Relaxed structures: Na2MnSnO4

In Na2MnSnO4, the spins of the Mn atoms were started parallel, alternating in sign from one plane of Mn to the next, or absent. Indices refer to the conventional cell of the ordered crystal (P2/m). On the hexagonal axes of the simpler crystal in which Mn and Sn aren't told apart, (001) is of the type {0001} and (010) is of the type {11-20}. The atoms, the lattice and the sizes of the moments relaxed in each state.

Na2MnSnO4 (P2/m), spins ferromagnetic, relaxed in PBEsol (VASP):
{"group": "P2/m", "cell": {"a": 5.545, "b": 3.172, "c": 5.737, "beta": 109.28}, "sites": [["Mn", "1f", 0, 0.5, 0.5], ["Na", "1a", 0, 0, 0], ["Na", "1e", 0.5, 0.5, 0], ["O", "2m", 0.2479, 0, 0.6994], ["O", "2n", 0.2753, 0.5, 0.2844], ["Sn", "1g", 0.5, 0, 0.5]]}

Na2MnSnO4 (P2/m), spins alternating (001) planes, relaxed in r2SCAN (VASP):
{"group": "P2/m", "cell": {"a": 5.536, "b": 3.175, "c": 5.689, "beta": 109.0}, "sites": [["Mn", "1f", 0, 0.5, 0.5], ["Na", "1a", 0, 0, 0], ["Na", "1e", 0.5, 0.5, 0], ["O", "2m", 0.2549, 0, 0.705], ["O", "2n", 0.2761, 0.5, 0.2852], ["Sn", "1g", 0.5, 0, 0.5]]}

Na2MnSnO4 (P2/m), spins alternating (001) planes, relaxed in PBEsol (VASP):
{"group": "P2/m", "cell": {"a": 5.544, "b": 3.172, "c": 5.735, "beta": 109.25}, "sites": [["Mn", "1f", 0, 0.5, 0.5], ["Na", "1a", 0, 0, 0], ["Na", "1e", 0.5, 0.5, 0], ["O", "2m", 0.2479, 0, 0.6995], ["O", "2n", 0.2753, 0.5, 0.2845], ["Sn", "1g", 0.5, 0, 0.5]]}

Na2MnSnO4 (P2/m), spins alternating (010) planes, relaxed in r2SCAN (VASP):
{"group": "P2/m", "cell": {"a": 5.534, "b": 3.17, "c": 5.69, "beta": 108.86}, "sites": [["Mn", "1f", 0, 0.5, 0.5], ["Na", "1a", 0, 0, 0], ["Na", "1e", 0.5, 0.5, 0], ["O", "2m", 0.2555, 0, 0.7058], ["O", "2n", 0.2757, 0.5, 0.2856], ["Sn", "1g", 0.5, 0, 0.5]]}

Na2MnSnO4 (P2/m), spins alternating (010) planes, relaxed in PBEsol (VASP):
{"group": "P2/m", "cell": {"a": 5.54, "b": 3.163, "c": 5.732, "beta": 108.97}, "sites": [["Mn", "1f", 0, 0.5, 0.5], ["Na", "1a", 0, 0, 0], ["Na", "1e", 0.5, 0.5, 0], ["O", "2m", 0.2502, 0, 0.7019], ["O", "2n", 0.2741, 0.5, 0.2855], ["Sn", "1g", 0.5, 0, 0.5]]}

Na2MnSnO4 (P2/m), spins alternating (100) planes, relaxed in r2SCAN (VASP):
{"group": "P2/m", "cell": {"a": 5.535, "b": 3.177, "c": 5.685, "beta": 108.95}, "sites": [["Mn", "1f", 0, 0.5, 0.5], ["Na", "1a", 0, 0, 0], ["Na", "1e", 0.5, 0.5, 0], ["O", "2m", 0.2548, 0, 0.7051], ["O", "2n", 0.276, 0.5, 0.2852], ["Sn", "1g", 0.5, 0, 0.5]]}

Na2MnSnO4 (P2/m), spins alternating (100) planes, relaxed in PBEsol (VASP):
{"group": "P2/m", "cell": {"a": 5.544, "b": 3.171, "c": 5.737, "beta": 109.26}, "sites": [["Mn", "1f", 0, 0.5, 0.5], ["Na", "1a", 0, 0, 0], ["Na", "1e", 0.5, 0.5, 0], ["O", "2m", 0.2474, 0, 0.6991], ["O", "2n", 0.2751, 0.5, 0.2845], ["Sn", "1g", 0.5, 0, 0.5]]}

Na2MnSnO4 (P2/m), no spin, relaxed in r2SCAN (VASP):
{"group": "P2/m", "cell": {"a": 5.405, "b": 3.066, "c": 5.608, "beta": 108.18}, "sites": [["Mn", "1f", 0, 0.5, 0.5], ["Na", "1a", 0, 0, 0], ["Na", "1e", 0.5, 0.5, 0], ["O", "2m", 0.2362, 0, 0.7009], ["O", "2n", 0.2617, 0.5, 0.2886], ["Sn", "1g", 0.5, 0, 0.5]]}

Na2MnSnO4 (P2/m), no spin, relaxed in PBEsol (VASP):
{"group": "P2/m", "cell": {"a": 5.414, "b": 3.098, "c": 5.608, "beta": 108.11}, "sites": [["Mn", "1f", 0, 0.5, 0.5], ["Na", "1a", 0, 0, 0], ["Na", "1e", 0.5, 0.5, 0], ["O", "2m", 0.2224, 0, 0.6949], ["O", "2n", 0.247, 0.5, 0.292], ["Sn", "1g", 0.5, 0, 0.5]]}
